Trigonal FePtO3 from first principles

This crystal was modelled from NiPtO3 (R-3) by replacing Ni by Fe.

We optimised the atoms and lattice with plane-wave r2SCAN in our DFT code, keeping the symmetry. For comparison we relaxed it with PBEsol (VASP) and the machine-learned potential CHGNet 0.3.0.

Computing times, on virtual CPUs of a shared AMD EPYC server
Method | k-points | One run
r2SCAN (our DFT code) | 8×8×8 | 3.1 min on 1 CPU
r2SCAN (VASP) | 8×8×8 | not given
PBEsol (VASP) | 8×8×8 | not given
TASK (VASP) | 8×8×8 | not given
HSE06 (VASP) | 4×4×4 | not given
CHGNet 0.3.0 | n/a | under 1 s on 1 CPU
PBEsol+DMFT (w2dynamics) | 8×8×8 | not given
One run is the wall time to compute the 10-atom cell from scratch, at fixed geometry with those k-points, plus any analysis of its bands, orbitals and charges, which differs between methods. DMFT's k-points and times are for primitive cells, which can have fewer atoms, and one run covers its bands and all the iterations of its loop.

The density of states is a broadened average over interpolated bands, and can be 20% or more from the value at the Fermi level itself. Bulk FePtO3 was computed with one antiparallel order, which can lower its symmetry. At its relaxed geometry under PBEsol, the parallel order ends about 130 meV per magnetic atom lower, so the moment, gap and stability given are not the ground state's.

Formation energy (eV/atom): r2SCAN gives −0.878, PBEsol gives −0.732
Volume per atom (Å³): r2SCAN gives 10.89, PBEsol gives 10.71, CHGNet 0.3.0 gives 11.34
Bulk modulus (GPa): CHGNet 0.3.0 gives 160
Density of states at E_F (states/eV per atom): r2SCAN gives 0.77, PBEsol gives 0.89

It has no band gap in r2SCAN, and the states at the Fermi level are mainly Fe d and Pt d. The hybrid HSE06 in our DFT code has no result, as its electronic state failed the program's own checks. Dynamical mean-field theory (PBEsol+DMFT in w2dynamics; U = 7.2 eV and J = 0.82 eV on Fe d; a static U of 8 eV on O p) describes the paramagnet at 600 K. Such results depend on U and J, and a gap is typically 0.6 eV off. The paramagnet is an insulator, whose states are 82% Fe d just below the gap and 12% just above. It has a gap of about 0.9 eV and unscreened d moments of up to 3.8 μB.

At 0 K, CHGNet 0.3.0 finds no imaginary vibration in a supercell of 80 atoms.

The crystal is trigonal (R-3). Its primitive cell in fractional coordinates:
a, b, c = 5.513, 5.513, 5.513 Å; α, β, γ = 56.5°, 56.5°, 56.5°
O 0.0567 0.4447 0.7489
O 0.9432 0.5553 0.2511
O 0.4447 0.7489 0.0567
O 0.5553 0.2511 0.9432
O 0.7489 0.0567 0.4447
O 0.2511 0.9432 0.5553
Fe 0.8588 0.8588 0.8588
Fe 0.1412 0.1412 0.1412
Pt 0.6566 0.6566 0.6566
Pt 0.3434 0.3434 0.3434